Relaxed structures: InAl3P3As

In InAl3P3As, every As atom was replaced by N or Sb. Each began in the structure of InAl3P3As, and the atoms and the lattice relaxed within its symmetry.

InAl3P3As (P3m1), relaxed in rVV10 (our DFT code):
{"group": "P3m1", "cell": {"a": 4.009, "c": 13.231}, "sites": [["Al", "1a", 0, 0, 0.2445], ["Al", "1c", "2/3", "1/3", 0.0059], ["Al", "1c", "2/3", "1/3", 0.498], ["As", "1a", 0, 0, 0.433], ["In", "1a", 0, 0, 0.7537], ["P", "1a", 0, 0, 0.9495], ["P", "1c", "2/3", "1/3", 0.1875], ["P", "1c", "2/3", "1/3", 0.6779]]}

InAl3P3N (P3m1), unstable to distortion according to a learned potential, relaxed in r2SCAN (our DFT code):
{"group": "P3m1", "cell": {"a": 3.761, "c": 12.395}, "sites": [["Al", "1a", 0, 0, 0.2794], ["Al", "1c", "2/3", "1/3", 0.0169], ["Al", "1c", "2/3", "1/3", 0.4657], ["In", "1a", 0, 0, 0.7449], ["N", "1a", 0, 0, 0.4303], ["P", "1a", 0, 0, 0.9495], ["P", "1c", "2/3", "1/3", 0.2084], ["P", "1c", "2/3", "1/3", 0.655]]}

InAl3P3N (P3m1), unstable to distortion according to a learned potential, relaxed in PBEsol (GPAW):
{"group": "P3m1", "cell": {"a": 3.754, "c": 12.378}, "sites": [["Al", "1a", 0, 0, 0.2796], ["Al", "1c", "2/3", "1/3", 0.0165], ["Al", "1c", "2/3", "1/3", 0.4653], ["In", "1a", 0, 0, 0.7449], ["N", "1a", 0, 0, 0.4316], ["P", "1a", 0, 0, 0.9485], ["P", "1c", "2/3", "1/3", 0.2082], ["P", "1c", "2/3", "1/3", 0.6554]]}

InAl3P3N (P3m1), unstable to distortion according to a learned potential, relaxed in rVV10 (our DFT code):
{"group": "P3m1", "cell": {"a": 3.796, "c": 12.525}, "sites": [["Al", "1a", 0, 0, 0.2783], ["Al", "1c", "2/3", "1/3", 0.0171], ["Al", "1c", "2/3", "1/3", 0.4665], ["In", "1a", 0, 0, 0.7456], ["N", "1a", 0, 0, 0.4294], ["P", "1a", 0, 0, 0.9504], ["P", "1c", "2/3", "1/3", 0.2079], ["P", "1c", "2/3", "1/3", 0.6549]]}

InAl3P3N (P3m1), unstable to distortion according to a learned potential, relaxed in r2SCAN+D3(BJ) (GPAW):
{"group": "P3m1", "cell": {"a": 3.744, "c": 12.357}, "sites": [["Al", "1a", 0, 0, 0.2793], ["Al", "1c", "2/3", "1/3", 0.0169], ["Al", "1c", "2/3", "1/3", 0.4658], ["In", "1a", 0, 0, 0.7452], ["N", "1a", 0, 0, 0.4306], ["P", "1a", 0, 0, 0.9492], ["P", "1c", "2/3", "1/3", 0.2081], ["P", "1c", "2/3", "1/3", 0.655]]}

InAl3P3N (P3m1), unstable to distortion according to a learned potential, relaxed in HSE06 (our DFT code):
{"group": "P3m1", "cell": {"a": 3.76, "c": 12.366}, "sites": [["Al", "1a", 0, 0, 0.2795], ["Al", "1c", "2/3", "1/3", 0.0166], ["Al", "1c", "2/3", "1/3", 0.4661], ["In", "1a", 0, 0, 0.7443], ["N", "1a", 0, 0, 0.4304], ["P", "1a", 0, 0, 0.9492], ["P", "1c", "2/3", "1/3", 0.2085], ["P", "1c", "2/3", "1/3", 0.6554]]}

InAl3P3Sb (P3m1), relaxed in rVV10 (our DFT code):
{"group": "P3m1", "cell": {"a": 4.095, "c": 13.542}, "sites": [["Al", "1a", 0, 0, 0.2327], ["Al", "1c", "2/3", "1/3", 0.002], ["Al", "1c", "2/3", "1/3", 0.5111], ["In", "1a", 0, 0, 0.7572], ["P", "1a", 0, 0, 0.9491], ["P", "1c", "2/3", "1/3", 0.1797], ["P", "1c", "2/3", "1/3", 0.6868], ["Sb", "1a", 0, 0, 0.4312]]}

InAl3P3Sb (P3m1), relaxed in r2SCAN+D3(BJ) (GPAW):
{"group": "P3m1", "cell": {"a": 4.039, "c": 13.342}, "sites": [["Al", "1a", 0, 0, 0.2328], ["Al", "1c", "2/3", "1/3", 0.0017], ["Al", "1c", "2/3", "1/3", 0.5111], ["In", "1a", 0, 0, 0.7571], ["P", "1a", 0, 0, 0.9485], ["P", "1c", "2/3", "1/3", 0.1801], ["P", "1c", "2/3", "1/3", 0.6876], ["Sb", "1a", 0, 0, 0.4311]]}

InAl3P3Sb (P3m1), held on the lattice of InAl3P3As, relaxed in r2SCAN (our DFT code):
{"group": "P3m1", "cell": {"a": 3.973, "c": 13.088}, "sites": [["Al", "1a", 0, 0, 0.2318], ["Al", "1c", "2/3", "1/3", 0.0016], ["Al", "1c", "2/3", "1/3", 0.5111], ["In", "1a", 0, 0, 0.7578], ["P", "1a", 0, 0, 0.9495], ["P", "1c", "2/3", "1/3", 0.1804], ["P", "1c", "2/3", "1/3", 0.6877], ["Sb", "1a", 0, 0, 0.4299]]}

InAl3P3Sb (P3m1), held on the lattice of InAl3P3As, relaxed in PBEsol (GPAW):
{"group": "P3m1", "cell": {"a": 3.969, "c": 13.054}, "sites": [["Al", "1a", 0, 0, 0.2313], ["Al", "1c", "2/3", "1/3", 0.0011], ["Al", "1c", "2/3", "1/3", 0.5113], ["In", "1a", 0, 0, 0.758], ["P", "1a", 0, 0, 0.9495], ["P", "1c", "2/3", "1/3", 0.1805], ["P", "1c", "2/3", "1/3", 0.6887], ["Sb", "1a", 0, 0, 0.4296]]}

InAl3P3Sb (P3m1), held on the lattice of InAl3P3As, relaxed in rVV10 (our DFT code):
{"group": "P3m1", "cell": {"a": 4.009, "c": 13.231}, "sites": [["Al", "1a", 0, 0, 0.2317], ["Al", "1c", "2/3", "1/3", 0.0018], ["Al", "1c", "2/3", "1/3", 0.5112], ["In", "1a", 0, 0, 0.7581], ["P", "1a", 0, 0, 0.9501], ["P", "1c", "2/3", "1/3", 0.1801], ["P", "1c", "2/3", "1/3", 0.6871], ["Sb", "1a", 0, 0, 0.4298]]}

InAl3P3Sb (P3m1), held on the lattice of InAl3P3As, relaxed in r2SCAN+D3(BJ) (GPAW):
{"group": "P3m1", "cell": {"a": 3.957, "c": 13.037}, "sites": [["Al", "1a", 0, 0, 0.2318], ["Al", "1c", "2/3", "1/3", 0.0015], ["Al", "1c", "2/3", "1/3", 0.5111], ["In", "1a", 0, 0, 0.758], ["P", "1a", 0, 0, 0.9495], ["P", "1c", "2/3", "1/3", 0.1805], ["P", "1c", "2/3", "1/3", 0.6879], ["Sb", "1a", 0, 0, 0.4297]]}

InAl3P3Sb (P3m1), held on the lattice of InAl3P3As, relaxed in HSE06 (our DFT code):
{"group": "P3m1", "cell": {"a": 3.973, "c": 13.074}, "sites": [["Al", "1a", 0, 0, 0.2316], ["Al", "1c", "2/3", "1/3", 0.0015], ["Al", "1c", "2/3", "1/3", 0.5111], ["In", "1a", 0, 0, 0.7577], ["P", "1a", 0, 0, 0.9495], ["P", "1c", "2/3", "1/3", 0.1805], ["P", "1c", "2/3", "1/3", 0.688], ["Sb", "1a", 0, 0, 0.43]]}
